Relaxed structures: InAlBN3

In InAlBN3, every Al atom was replaced by Sc or Ga. Each began in the structure of InAlBN3, and the atoms and the lattice relaxed within its symmetry.

InGaBN3 (Cm), unstable to distortion according to a learned potential, relaxed in PBEsol (VASP):
{"group": "Cm", "cell": {"a": 10.214, "b": 3.034, "c": 4.46, "beta": 115.83}, "sites": [["B", "2a", 0.3356, 0, 0.3175], ["Ga", "2a", 0.4928, 0.5, 0.9928], ["In", "2a", 0.1712, 0.5, 0.6664], ["N", "2a", 0.1859, 0, 0.0137], ["N", "2a", 0.3477, 0.5, 0.5288], ["N", "2a", 0.4668, 0, 0.2309]]}

InGaBN3 (Cm), held on the lattice of InAlBN3, relaxed in PBEsol (VASP):
{"group": "Cm", "cell": {"a": 10.132, "b": 3.005, "c": 4.407, "beta": 115.78}, "sites": [["B", "2a", 0.3357, 0, 0.3521], ["Ga", "2a", 0.4929, 0.5, 0.9934], ["In", "2a", 0.1712, 0.5, 0.6772], ["N", "2a", 0.1857, 0, 0.3572], ["N", "2a", 0.3479, 0.5, 0.1677], ["N", "2a", 0.4666, 0, 0.7026]]}
